Hf4Cr (I4/m)

Hf4Cr was modelled from Ta4W (I4/m) by replacing Ta by Hf, then replacing W by Cr.

Method
Structure relaxed by PBEsol in a DFT program. Relaxed separately: the hybrid HSE06, the machine-learned potential MACE-MPA-0 and r2SCAN.

Computing times, on virtual CPUs of a shared AMD EPYC server
Method | k-points | One run
PBEsol | 12×12×12 | 88 s on 1 CPU
r2SCAN | 12×12×12 | 1.8 min on 1 CPU
HSE12s | 10×10×10 | 49 s on 16 CPUs
HSE06 | 10×10×10 | 40 s on 16 CPUs
MACE-MPA-0 | n/a | under 1 s on 1 CPU
One run is the wall time to compute the 5-atom cell from scratch, at fixed geometry with those k-points, plus any analysis of its bands, orbitals and charges, which differs between methods.

The properties listed below are for a state with no moment on Cr. HSE06 tends to make a metal's bands too wide and its moments too large, so a GGA is often nearer to measurement. The density of states is a broadened average over interpolated bands, and can be 20% or more from the value at the Fermi level itself.

Structure
data_Hf4Cr
_symmetry_space_group_name_H-M 'I4/m'
_symmetry_Int_Tables_number 87
_cell_length_a 7.686
_cell_length_b 7.686
_cell_length_c 3.265
_cell_angle_alpha 90
_cell_angle_beta 90
_cell_angle_gamma 90
loop_
_atom_site_label
_atom_site_fract_x
_atom_site_fract_y
_atom_site_fract_z
Hf1 0.2311 0.4139 0
Cr1 0 0 0

Stability
At 0 K, PBEsol finds no imaginary vibration at the zone centre. In PBEsol it is unstable against its elements.

Properties
Property | Method and value
Formation energy (eV/atom) | PBEsol gives 0.091, HSE06 gives 0.281, MACE-MPA-0 gives 0.094, r2SCAN gives 0.152
Volume per atom (Å³) | PBEsol gives 19.29, HSE06 gives 20.55, MACE-MPA-0 gives 20.14, r2SCAN gives 20.03
Bulk modulus (GPa) | PBEsol gives 116, HSE06 gives 112, MACE-MPA-0 gives 103, r2SCAN gives 111
Density of states at E_F (states/eV per atom) | PBEsol gives 1.27, HSE06 gives 0.65, r2SCAN gives 1.15
Shear modulus (GPa) | PBEsol gives 38, HSE06 gives 51, MACE-MPA-0 gives 25, r2SCAN gives 33
Debye temperature from elasticity (K) | PBEsol gives 212, HSE06 gives 247, MACE-MPA-0 gives 173, r2SCAN gives 198

It has no band gap in PBEsol, and the states at the Fermi level are mainly Hf d and Cr d. It has none in HSE12s or HSE06 either.